Relaxed structures: Ga2Se3

In Ga2Se3, one Ga atom in 12 (site 2 of 2) was replaced by Ti, Co or In. All runs used one cell of 30 atoms, in which the atoms and the lattice relaxed.

Ti substituting for Ga (site 2 of 2) in Ga2Se3 (Cc), 1 in 12, spin-polarized, relaxed in r2SCAN:
30
Lattice="1.2951 -5.9412 6.3871 1.2862 5.9195 6.369 -8.8067 -0.0032 6.349" pbc="T T T"
Ga -1.084 -0.995 3.171
Se -2.394 0.946 3.913
Ga 1.067 2.925 6.314
Ga -2.283 -2.997 6.356
Ga -2.077 0.99 6.357
Se 0.087 -2.913 7.07
Se -3.397 -0.947 7.118
Se -3.255 3.023 7.085
Se -0.059 4.983 7.098
Se -6.616 1.008 7.224
Se 0.095 0.987 7.215
Ti -6.651 -2.982 9.517
Ga 0.053 -2.955 9.531
Ga -3.308 2.969 9.537
Ga -3.058 -1.003 9.557
Se -7.692 2.843 10.21
Se -4.257 -3.017 10.308
Se -7.665 -0.956 10.266
Se -4.419 0.912 10.284
Se -0.944 2.878 10.266
Se -0.887 -0.994 10.411
Se -4.295 4.925 10.362
Ga -4.318 -2.989 12.746
Ga -4.167 1.003 12.729
Ga -7.502 -4.957 12.764
Se -5.391 3.039 13.358
Se -5.476 -0.949 13.475
Se -1.997 0.995 13.605
Ga -5.184 -1.072 15.912
Se -6.48 0.859 16.691

Ti substituting for Ga (site 2 of 2) in Ga2Se3 (Cc), 1 in 12, spin-polarized, relaxed in PBEsol:
30
Lattice="1.2604 -5.8486 6.3203 1.2518 5.8252 6.3004 -8.7276 -0.0043 6.3132" pbc="T T T"
Ga -1.078 -0.998 3.142
Se -2.43 0.923 3.862
Ga -2.272 -2.952 6.299
Ga -2.073 0.982 6.301
Ga 1.043 2.884 6.251
Ga 1.264 -4.857 6.352
Se 0.092 -2.787 6.986
Se -3.444 -0.925 7.034
Se -3.208 3.045 7.008
Se -0.14 4.914 7.006
Se 0.097 0.934 7.18
Se -6.549 0.959 7.221
Ti -6.59 -2.96 9.421
Ga 0.026 -2.905 9.439
Ga -3.072 -0.991 9.464
Ga -3.292 2.923 9.453
Se -7.608 2.729 10.117
Se -0.934 2.752 10.15
Se -4.226 -3.045 10.189
Se -7.566 -0.955 10.211
Se -4.464 0.899 10.187
Se -4.254 4.892 10.296
Se -0.907 -0.946 10.353
Ga -4.307 -2.944 12.632
Ga -4.155 0.99 12.628
Se -5.33 3.066 13.238
Se -5.518 -0.929 13.338
Se -1.986 0.936 13.516
Ga -5.179 -1.063 15.768
Se -6.514 0.855 16.522

Co substituting for Ga (site 2 of 2) in Ga2Se3 (Cc), 1 in 12, spin-polarized, relaxed in r2SCAN:
30
Lattice="1.2837 -5.8812 6.2995 1.2741 5.8817 6.3019 -8.8127 0.0085 6.2885" pbc="T T T"
Ga -1.06 -0.954 3.141
Se -2.411 0.966 3.853
Ga -2.276 -2.976 6.285
Ga -2.098 0.991 6.29
Ga 1.11 2.896 6.276
Se 0.094 -2.867 6.959
Se -3.412 -0.94 7.034
Se -3.275 3.027 6.997
Se -0.065 4.931 7.011
Se -6.643 0.943 7.138
Se 0.114 0.907 7.064
Co -6.697 -2.91 9.426
Ga 0.056 -2.888 9.424
Ga -3.322 2.975 9.446
Ga -3.116 -1.027 9.486
Se -7.682 2.856 10.11
Se -0.947 2.873 10.129
Se -4.374 -2.992 10.151
Se -7.639 -0.932 10.175
Se -4.44 0.934 10.176
Se -0.911 -0.932 10.277
Se -4.323 4.91 10.333
Ga -7.531 -4.901 12.543
Ga -4.355 -2.977 12.57
Ga -4.188 1.034 12.616
Se -5.482 -0.932 13.325
Se -5.387 3.041 13.325
Se -1.998 0.971 13.452
Ga -5.222 -0.967 15.757
Se -6.521 0.969 16.437

Co substituting for Ga (site 2 of 2) in Ga2Se3 (Cc), 1 in 12, spin-polarized, relaxed in PBEsol:
30
Lattice="1.2474 -5.7721 6.2134 1.2305 5.7854 6.2292 -8.7264 0.0211 6.2477" pbc="T T T"
Ga -1.035 -0.942 3.105
Se -2.45 0.946 3.796
Ga -2.26 -2.906 6.21
Ga -2.09 1.003 6.225
Ga 1.076 2.86 6.21
Se 0.102 -2.718 6.849
Se -3.458 -0.9 6.935
Se -3.235 3.071 6.901
Se -0.151 4.872 6.905
Se 0.101 0.879 7.048
Se -6.582 0.915 7.131
Co -6.652 -2.849 9.322
Ga 0.029 -2.829 9.302
Ga -3.307 2.94 9.342
Ga -3.124 -1.01 9.374
Se -4.399 -2.991 9.993
Se -7.594 2.745 10.011
Se -0.94 2.759 9.994
Se -7.518 -0.951 10.121
Se -4.486 0.926 10.052
Se -0.926 -0.878 10.207
Se -4.306 4.835 10.338
Ga -7.484 -4.767 12.4
Ga -4.345 -2.919 12.417
Ga -4.174 1.04 12.483
Se -5.516 -0.894 13.163
Se -5.335 3.067 13.24
Se -1.996 0.941 13.352
Ga -5.209 -0.943 15.584
Se -6.53 1.012 16.204

In substituting for Ga (site 2 of 2) in Ga2Se3 (Cc), 1 in 12, relaxed in r2SCAN:
30
Lattice="1.2829 -5.9478 6.3811 1.2714 5.9388 6.3751 -8.8566 0.0053 6.3776" pbc="T T T"
Ga -1.08 -0.976 3.204
Se -2.418 0.954 3.929
Ga 1.048 2.937 6.31
Ga -2.303 -2.997 6.352
Ga -2.101 1.007 6.37
Se 0.066 -2.935 7.074
Se -3.405 -0.941 7.127
Se -3.293 3.039 7.093
Se -0.047 4.991 7.13
Se -6.663 1.022 7.22
Se 0.066 1.028 7.253
Ga 0.025 -2.967 9.532
In -6.725 -2.912 9.533
Ga -3.351 2.982 9.543
Ga -3.075 -1.001 9.568
Se -7.75 2.863 10.236
Se -4.215 -3.044 10.312
Se -4.451 0.907 10.275
Se -0.988 2.911 10.273
Se -0.901 -1 10.413
Se -4.349 4.935 10.377
Se -7.81 -0.862 10.515
Ga -4.207 0.994 12.718
Ga -7.569 -4.965 12.766
Ga -4.37 -2.98 12.752
Se -5.424 3.051 13.291
Se -5.528 -0.941 13.486
Se -2.047 1.021 13.618
Ga -5.258 -1.048 15.939
Se -6.636 0.824 16.716

In substituting for Ga (site 2 of 2) in Ga2Se3 (Cc), 1 in 12, relaxed in PBEsol:
30
Lattice="1.2518 -5.864 6.3176 1.2397 5.8506 6.3075 -8.7793 0.0036 6.34" pbc="T T T"
Ga -1.078 -0.975 3.177
Se -2.455 0.93 3.879
Ga 1.032 2.896 6.243
Ga 1.252 -4.888 6.323
Ga -2.287 -2.955 6.296
Ga -2.097 1 6.314
Se 0.079 -2.823 6.99
Se -3.442 -0.923 7.048
Se -3.244 3.063 7.015
Se -0.12 4.921 7.042
Se -6.594 0.978 7.206
Se 0.071 0.98 7.215
Ga 0.006 -2.932 9.439
In -6.676 -2.874 9.457
Ga -3.076 -1.002 9.483
Ga -3.335 2.933 9.456
Se -7.663 2.748 10.137
Se -4.17 -3.078 10.202
Se -4.488 0.884 10.171
Se -0.974 2.792 10.156
Se -4.314 4.894 10.319
Se -0.905 -0.962 10.352
Se -7.741 -0.832 10.488
Ga -4.35 -2.938 12.635
Ga -4.2 0.989 12.61
Se -5.365 3.083 13.157
Se -5.56 -0.924 13.35
Se -2.043 0.973 13.533
Ga -5.252 -1.046 15.796
Se -6.672 0.801 16.552
